Computed properties of PtNiGeSi (Pmm2)

The starting structure is that of NiSi (Pmmn), with 1/2 of the Ni replaced by Pt and 1/2 of the Si replaced by Ge in one ordered arrangement.

VASP relaxed the cell in PBEsol, with PBE PAW potentials (Si, Ni, Ge_d, Pt), a 500 eV cutoff, Gaussian smearing of 0.1 eV. A copy was also relaxed with the machine-learned potential PET-OMat-S.

Computing times, on virtual CPUs of a shared server
Method | k-points | One run
PBEsol (VASP) | 11×12×8 | 2.2 min on 1 CPU
PET-OMat-S | n/a | under 1 s on 1 CPU
One run is the wall time to compute the 4-atom cell from scratch, at fixed geometry with those k-points, plus any analysis of its bands, orbitals and charges, which differs between methods.

The relaxed crystal lies within 0.1 Å of the higher symmetry P4mm. In a test of crystals so near a higher symmetry, about one in twenty had stopped over 1 meV per atom short of its minimum. The density of states is a broadened average over interpolated bands, and can be 20% or more from the value at the Fermi level itself. The properties listed below are for a state with no moment on Ni. The Fermi velocity is from interpolated bands, which at times puts it 10 to 20% too low.

Property | PBEsol | PET-OMat-S
Formation energy (eV/atom) | −0.411 | −0.335
Volume per atom (Å³) | 13.68 | 14.19
Bulk modulus (GPa) | 172 | 149
Density of states at E_F (states/eV per atom) | 0.23 | n/a
Shear modulus (GPa) | 59 | 45
Debye temperature from elasticity (K) | 327 | 289
Highest phonon at Γ (cm⁻¹) | 390 | 373
Mean Fermi velocity (10⁵ m/s) | 6.4 | n/a

It has no band gap in PBEsol, and the states at the Fermi level are mainly Ni d and Pt d.

At 0 K, PBEsol finds no imaginary vibration at the zone centre.

The crystal is orthorhombic, Pmm2 (No. 25), with a = 3.338 Å, b = 3.360 Å, c = 4.879 Å. Its sites are Si 1d (1/2, 1/2, 0.832); Ni 1a (0, 0, 0.669); Ge 1a (0, 0, 0.151); Pt 1d (1/2, 1/2, 0.348).